Relaxed structures: CoGe

The crystal structure of CoGe was changed from P213 to NiAs type or zinc blende. The composition was held, and the atoms and the lattice relaxed within each structure's symmetry.

CoGe (F-43m), unstable to distortion according to a learned potential, relaxed in PBEsol (VASP):
{"group": "F-43m", "cell": {"a": 5.189}, "sites": [["Co", "4a", 0, 0, 0], ["Ge", "4d", 0.25, 0.25, 0.75]]}
